Relaxed structures: ScIn2S4

In ScIn2S4, one In atom in 8 (4-fold site) was replaced by Al, Ga or Sn. All runs used one cell of 28 atoms, in which the atoms and the lattice relaxed.

ScIn2S4 (Imma), relaxed in r2SCAN+D3(BJ)-ATM (our DFT code):
{"group": "Imma", "cell": {"a": 7.608, "b": 7.699, "c": 11.012}, "sites": [["In", "4a", 0, 0, 0], ["In", "4e", 0, 0.25, 0.6255], ["S", "8h", 0, 0.02, 0.242], ["S", "8i", 0.2372, 0.25, 0.0149], ["Sc", "4c", 0.25, 0.25, 0.25]]}

ScIn2S4 (Imma), relaxed in AM05 (SIESTA):
{"group": "Imma", "cell": {"a": 7.616, "b": 7.767, "c": 11.039}, "sites": [["In", "4a", 0, 0, 0], ["In", "4e", 0, 0.25, 0.6274], ["S", "8h", 0, 0.0256, 0.2422], ["S", "8i", 0.2355, 0.25, 0.017], ["Sc", "4c", 0.25, 0.25, 0.25]]}

Al substituting for In (4-fold site) in ScIn2S4 (Imma), 1 in 8, relaxed in r2SCAN (our DFT code):
28
Lattice="-7.588 0 0 0 -7.6587 0 0 0 11.1409" pbc="T T T"
S -5.619 -5.744 0.003
S -1.969 -5.744 0.003
In 0 -7.615 0.074
In 0 -3.873 0.074
S -5.779 -1.915 0.109
S -1.809 -1.915 0.109
Al -3.794 -5.744 1.384
S -3.794 -7.629 2.709
S -3.794 -3.859 2.709
S 0 -3.645 2.677
Sc -5.669 -1.915 2.692
Sc -1.919 -1.915 2.692
S 0 -0.184 2.677
In 0 -5.744 4.21
S -5.509 -1.915 5.188
S -2.079 -1.915 5.188
In -3.794 -7.653 5.475
In -3.794 -3.835 5.475
S -5.586 -5.744 5.838
S -2.002 -5.744 5.838
In 0 -1.915 6.957
S -3.794 -7.562 8.237
S -3.794 -3.926 8.237
Sc -5.705 -5.744 8.481
Sc -1.884 -5.744 8.481
S 0 -7.428 8.652
S 0 -4.061 8.652
In -3.794 -1.915 9.726

Al substituting for In (4-fold site) in ScIn2S4 (Imma), 1 in 8, relaxed in PBEsol (our DFT code):
28
Lattice="-7.5197 0 0 0 -7.612 0 0 0 10.994" pbc="T T T"
In 0 -7.57 0.062
In 0 -3.848 0.062
S -5.732 -1.903 0.135
S -1.788 -1.903 0.135
Al -3.76 -5.709 1.361
S -3.76 -7.604 2.685
S -3.76 -3.814 2.685
S 0 -3.618 2.677
Sc -5.614 -1.903 2.682
Sc -1.906 -1.903 2.682
S 0 -0.188 2.677
In 0 -5.709 4.139
S -5.492 -1.903 5.188
S -2.028 -1.903 5.188
In -3.76 -7.599 5.415
In -3.76 -3.819 5.415
S -5.554 -5.709 5.746
S -1.966 -5.709 5.746
In 0 -1.903 6.873
S -3.76 -7.491 8.126
S -3.76 -3.927 8.126
Sc -5.646 -5.709 8.341
Sc -1.874 -5.709 8.341
S 0 -7.402 8.455
S 0 -4.016 8.455
In -3.76 -1.903 9.6
S -5.576 -5.709 10.962
S -1.944 -5.709 10.962

Al substituting for In (4-fold site) in ScIn2S4 (Imma), 1 in 8, relaxed in r2SCAN+D3(BJ)-ATM (our DFT code):
28
Lattice="-7.5514 0 0 0 -7.6224 0 0 0 11.0651" pbc="T T T"
In 0 -7.578 0.07
In 0 -3.856 0.07
S -5.752 -1.906 0.118
S -1.799 -1.906 0.118
Al -3.776 -5.717 1.373
S -3.776 -7.596 2.695
S -3.776 -3.837 2.695
S 0 -3.642 2.68
Sc -5.64 -1.906 2.689
Sc -1.911 -1.906 2.689
S 0 -0.17 2.68
In 0 -5.717 4.178
S -5.498 -1.906 5.187
S -2.053 -1.906 5.187
In -3.776 -7.614 5.44
In -3.776 -3.819 5.44
S -5.576 -5.717 5.778
S -1.976 -5.717 5.778
In 0 -1.906 6.912
S -3.776 -7.521 8.176
S -3.776 -3.913 8.176
Sc -5.676 -5.717 8.409
Sc -1.875 -5.717 8.409
S 0 -7.408 8.561
S 0 -4.026 8.561
In -3.776 -1.906 9.662
S -5.592 -5.717 11.059
S -1.959 -5.717 11.059

Al substituting for In (4-fold site) in ScIn2S4 (Imma), 1 in 8, relaxed in AM05 (SIESTA):
28
Lattice="-7.5491 0 0 0 -7.6671 0 0 0 11.1148" pbc="T T T"
In 0 -7.621 0.071
In 0 -3.88 0.071
S -5.752 -1.917 0.134
S -1.797 -1.917 0.134
Al -3.775 -5.75 1.384
S -3.775 -7.658 2.709
S -3.775 -3.842 2.709
S 0 -3.607 2.684
Sc -5.633 -1.917 2.688
Sc -1.916 -1.917 2.688
S 0 -0.227 2.684
In 0 -5.75 4.174
S -5.5 -1.917 5.182
S -2.049 -1.917 5.182
In -3.775 -7.654 5.469
In -3.775 -3.847 5.469
S -5.565 -5.75 5.857
S -1.984 -5.75 5.857
In 0 -1.917 6.954
S -3.775 -7.544 8.217
S -3.775 -3.956 8.217
Sc -5.669 -5.75 8.456
Sc -1.88 -5.75 8.456
S 0 -7.423 8.588
S 0 -4.078 8.588
In -3.775 -1.917 9.697
S -5.592 -5.75 11.086
S -1.957 -5.75 11.086

Ga substituting for In (4-fold site) in ScIn2S4 (Imma), 1 in 8, relaxed in r2SCAN (our DFT code):
28
Lattice="-7.6041 0 0 0 -7.6613 0 0 0 11.0885" pbc="T T T"
In 0 -7.621 0.068
In 0 -3.871 0.068
S -5.8 -1.915 0.12
S -1.804 -1.915 0.12
Ga -3.802 -5.746 1.374
S -3.802 -3.829 2.72
S 0 -3.656 2.686
Sc -5.674 -1.915 2.698
Sc -1.93 -1.915 2.698
S 0 -0.175 2.686
S -3.802 -0.002 2.72
In 0 -5.746 4.18
S -5.532 -1.915 5.215
S -2.072 -1.915 5.215
In -3.802 -7.654 5.458
In -3.802 -3.838 5.458
S -5.607 -5.746 5.777
S -1.998 -5.746 5.777
In 0 -1.915 6.924
S -3.802 -7.548 8.201
S -3.802 -3.944 8.201
Sc -5.714 -5.746 8.416
Sc -1.89 -5.746 8.416
S 0 -7.443 8.563
S 0 -4.049 8.563
In -3.802 -1.915 9.686
S -5.666 -5.746 11.072
S -1.938 -5.746 11.072

Ga substituting for In (4-fold site) in ScIn2S4 (Imma), 1 in 8, relaxed in PBEsol (our DFT code):
28
Lattice="-7.5302 0 0 0 -7.621 0 0 0 10.9436" pbc="T T T"
In 0 -7.583 0.048
In 0 -3.848 0.048
S -5.751 -1.905 0.15
S -1.779 -1.905 0.15
Ga -3.765 -5.716 1.355
S -3.765 -3.768 2.705
S 0 -3.628 2.675
Sc -5.603 -1.905 2.694
Sc -1.927 -1.905 2.694
S 0 -0.182 2.675
S -3.765 -0.042 2.705
In 0 -5.716 4.099
S -5.516 -1.905 5.229
S -2.014 -1.905 5.229
In -3.765 -7.607 5.4
In -3.765 -3.825 5.4
S -5.567 -5.716 5.683
S -1.963 -5.716 5.683
In 0 -1.905 6.842
S -3.765 -7.476 8.096
S -3.765 -3.956 8.096
Sc -5.645 -5.716 8.278
Sc -1.886 -5.716 8.278
S 0 -7.434 8.362
S 0 -3.997 8.362
In -3.765 -1.905 9.558
S -5.634 -5.716 10.886
S -1.896 -5.716 10.886

Ga substituting for In (4-fold site) in ScIn2S4 (Imma), 1 in 8, relaxed in r2SCAN+D3(BJ)-ATM (our DFT code):
28
Lattice="-7.5633 0 0 0 -7.6265 0 0 0 11.0104" pbc="T T T"
In 0 -7.586 0.062
In 0 -3.854 0.062
S -5.771 -1.907 0.129
S -1.793 -1.907 0.129
Ga -3.782 -5.72 1.363
S -3.782 -3.803 2.708
S 0 -3.649 2.68
Sc -5.637 -1.907 2.694
Sc -1.926 -1.907 2.694
S 0 -0.165 2.68
S -3.782 -0.011 2.708
In 0 -5.72 4.143
S -5.524 -1.907 5.221
S -2.04 -1.907 5.221
In -3.782 -7.617 5.425
In -3.782 -3.822 5.425
S -5.589 -5.72 5.718
S -1.975 -5.72 5.718
In 0 -1.907 6.879
S -3.782 -7.507 8.14
S -3.782 -3.933 8.14
Sc -5.679 -5.72 8.342
Sc -1.885 -5.72 8.342
S 0 -7.43 8.464
S 0 -4.01 8.464
In -3.782 -1.907 9.619
S -5.64 -5.72 10.982
S -1.923 -5.72 10.982

Ga substituting for In (4-fold site) in ScIn2S4 (Imma), 1 in 8, relaxed in AM05 (SIESTA):
28
Lattice="-7.5647 0 0 0 -7.684 0 0 0 11.0496" pbc="T T T"
In 0 -7.644 0.06
In 0 -3.882 0.06
S -5.779 -1.921 0.149
S -1.786 -1.921 0.149
Ga -3.782 -5.763 1.377
S -3.782 -3.799 2.72
S 0 -3.628 2.69
Sc -5.636 -1.921 2.699
Sc -1.929 -1.921 2.699
S 0 -0.214 2.69
S -3.782 -0.043 2.72
In 0 -5.763 4.133
S -5.522 -1.921 5.215
S -2.043 -1.921 5.215
In -3.782 -7.672 5.443
In -3.782 -3.854 5.443
S -5.583 -5.763 5.772
S -1.982 -5.763 5.772
In 0 -1.921 6.927
S -3.782 -7.529 8.171
S -3.782 -3.997 8.171
Sc -5.673 -5.763 8.377
Sc -1.891 -5.763 8.377
S 0 -7.448 8.489
S 0 -4.078 8.489
In -3.782 -1.921 9.636
S -5.652 -5.763 10.999
S -1.913 -5.763 10.999

Sn substituting for In (4-fold site) in ScIn2S4 (Imma), 1 in 8, relaxed in r2SCAN (our DFT code):
28
Lattice="-7.6373 0 0 0 -7.7355 0 0 0 11.345" pbc="T T T"
In 0 -3.847 0.011
In 0 -0.021 0.011
S -5.885 -1.934 0.383
S -1.753 -1.934 0.383
Sn -3.819 -5.802 1.33
S 0 -3.788 2.779
S 0 -0.08 2.779
Sc -5.721 -1.934 2.923
Sc -1.916 -1.934 2.923
S -3.819 -3.645 3.104
S -3.819 -0.222 3.104
In 0 -5.802 4.247
S -5.678 -1.934 5.574
S -1.959 -1.934 5.574
In -3.819 -3.863 5.684
In -3.819 -0.004 5.684
S -5.666 -5.802 5.765
S -1.971 -5.802 5.765
In 0 -1.934 7.117
S -3.819 -7.508 8.256
S -3.819 -4.096 8.256
Sc -5.705 -5.802 8.393
Sc -1.932 -5.802 8.393
S 0 -7.644 8.568
S 0 -3.959 8.568
In -3.819 -1.934 9.948
S -5.89 -5.802 10.98
S -1.747 -5.802 10.98

Sn substituting for In (4-fold site) in ScIn2S4 (Imma), 1 in 8, relaxed in PBEsol (our DFT code):
28
Lattice="-7.578 0 0 0 -7.7014 0 0 0 11.1222" pbc="T T T"
S -5.773 -1.925 0.228
S -1.806 -1.925 0.228
Sn -3.789 -5.776 1.372
S 0 -3.705 2.675
S 0 -0.146 2.675
Sc -5.68 -1.925 2.828
Sc -1.898 -1.925 2.828
S -3.789 -3.615 3.008
S -3.789 -0.236 3.008
In 0 -5.776 4.148
S -5.618 -1.925 5.433
S -1.96 -1.925 5.433
In -3.789 -3.84 5.605
In -3.789 -0.011 5.605
S -5.584 -5.776 5.717
S -1.994 -5.776 5.717
In 0 -1.925 6.961
S -3.789 -7.531 8.242
S -3.789 -4.021 8.242
Sc -5.695 -5.776 8.285
Sc -1.883 -5.776 8.285
S 0 -7.57 8.381
S 0 -3.982 8.381
In -3.789 -1.925 9.741
S -5.837 -5.776 10.811
S -1.741 -5.776 10.811
In 0 -3.843 11.093
In 0 -0.008 11.093

Sn substituting for In (4-fold site) in ScIn2S4 (Imma), 1 in 8, relaxed in r2SCAN+D3(BJ)-ATM (our DFT code):
28
Lattice="-7.5931 0 0 0 -7.7033 0 0 0 11.2842" pbc="T T T"
In 0 -3.833 0.001
In 0 -0.019 0.001
S -5.829 -1.926 0.349
S -1.764 -1.926 0.349
Sn -3.797 -5.777 1.338
S 0 -3.767 2.749
S 0 -0.084 2.749
Sc -5.687 -1.926 2.899
Sc -1.906 -1.926 2.899
S -3.797 -3.634 3.085
S -3.797 -0.217 3.085
In 0 -5.777 4.218
S -5.645 -1.926 5.539
S -1.948 -1.926 5.539
S -5.633 -5.777 5.745
S -1.96 -5.777 5.745
In -3.797 -3.846 5.662
In -3.797 -0.006 5.662
In 0 -1.926 7.078
S -3.797 -7.492 8.242
S -3.797 -4.063 8.242
Sc -5.679 -5.777 8.361
Sc -1.914 -5.777 8.361
S 0 -7.61 8.525
S 0 -3.944 8.525
In -3.797 -1.926 9.887
S -5.849 -5.777 10.93
S -1.744 -5.777 10.93

Sn substituting for In (4-fold site) in ScIn2S4 (Imma), 1 in 8, relaxed in AM05 (SIESTA):
28
Lattice="-7.6022 0 0 0 -7.7717 0 0 0 11.238" pbc="T T T"
S -5.823 -1.943 0.317
S -1.779 -1.943 0.317
Sn -3.801 -5.829 1.383
S 0 -3.75 2.731
S 0 -0.136 2.731
Sc -5.7 -1.943 2.878
Sc -1.902 -1.943 2.878
S -3.801 -3.628 3.041
S -3.801 -0.258 3.041
In 0 -5.829 4.187
S -5.638 -1.943 5.488
S -1.964 -1.943 5.488
In -3.801 -3.878 5.649
In -3.801 -0.008 5.649
S -5.619 -5.829 5.755
S -1.983 -5.829 5.755
In 0 -1.943 7.054
S -3.801 -7.534 8.267
Sc -5.702 -5.829 8.342
Sc -1.9 -5.829 8.342
S -3.801 -4.123 8.267
S 0 -7.636 8.48
S 0 -4.021 8.48
In -3.801 -1.943 9.82
S -5.856 -5.829 10.887
S -1.746 -5.829 10.887
In 0 -3.871 11.229
In 0 -0.014 11.229
